Relaxed structures: NaLiB2F8

Biaxial strain was applied to NaLiB2F8 in the (010) plane. Positive strain is tensile. Indices refer to the conventional cell of the ordered crystal (Amm2). The atoms and the rest of the lattice relaxed, so that the only stress is the imposed one.

NaLiB2F8 (Amm2), -1% biaxial strain in the (010) plane, relaxed in PBEsol (VASP):
{"group": "Amm2", "cell": {"a": 6.523, "b": 6.553, "c": 6.274}, "sites": [["B", "2a", 0, 0, 0.8349], ["B", "2b", 0.5, 0, 0.1597], ["F", "4c", 0.1715, 0, 0.6967], ["F", "4c", 0.323, 0, 0.2907], ["F", "4d", 0, 0.1768, 0.9605], ["F", "4e", 0.5, 0.1733, 0.0275], ["Li", "2a", 0, 0, 0.4036], ["Na", "2b", 0.5, 0, 0.6509]]}

NaLiB2F8 (Amm2), -0.5% biaxial strain in the (010) plane, relaxed in PBEsol (VASP):
{"group": "Amm2", "cell": {"a": 6.556, "b": 6.536, "c": 6.306}, "sites": [["B", "2a", 0, 0, 0.8327], ["B", "2b", 0.5, 0, 0.1612], ["F", "4c", 0.1709, 0, 0.6954], ["F", "4c", 0.3239, 0, 0.2913], ["F", "4d", 0, 0.1772, 0.9577], ["F", "4e", 0.5, 0.1737, 0.0294], ["Li", "2a", 0, 0, 0.4048], ["Na", "2b", 0.5, 0, 0.6538]]}

NaLiB2F8 (Amm2), +0.5% biaxial strain in the (010) plane, relaxed in PBEsol (VASP):
{"group": "Amm2", "cell": {"a": 6.622, "b": 6.505, "c": 6.369}, "sites": [["B", "2a", 0, 0, 0.8286], ["B", "2b", 0.5, 0, 0.164], ["F", "4c", 0.1696, 0, 0.6929], ["F", "4c", 0.3256, 0, 0.2923], ["F", "4d", 0, 0.1781, 0.9523], ["F", "4e", 0.5, 0.1744, 0.0329], ["Li", "2a", 0, 0, 0.4071], ["Na", "2b", 0.5, 0, 0.6596]]}

NaLiB2F8 (Amm2), +1% biaxial strain in the (010) plane, relaxed in PBEsol (VASP):
{"group": "Amm2", "cell": {"a": 6.654, "b": 6.488, "c": 6.401}, "sites": [["B", "2a", 0, 0, 0.8267], ["B", "2b", 0.5, 0, 0.1652], ["F", "4c", 0.1689, 0, 0.6917], ["F", "4c", 0.3264, 0, 0.2926], ["F", "4d", 0, 0.1786, 0.9498], ["F", "4e", 0.5, 0.1748, 0.0344], ["Li", "2a", 0, 0, 0.4082], ["Na", "2b", 0.5, 0, 0.6626]]}

NaLiB2F8 (Amm2), +1% biaxial strain in the (010) plane, other dimensions held, relaxed in PBEsol (VASP):
{"group": "Amm2", "cell": {"a": 6.654, "b": 6.52, "c": 6.401}, "sites": [["B", "2a", 0, 0, 0.8268], ["B", "2b", 0.5, 0, 0.1655], ["F", "4c", 0.1689, 0, 0.6916], ["F", "4c", 0.3265, 0, 0.2931], ["F", "4d", 0, 0.1778, 0.9498], ["F", "4e", 0.5, 0.1741, 0.0349], ["Li", "2a", 0, 0, 0.4084], ["Na", "2b", 0.5, 0, 0.6603]]}
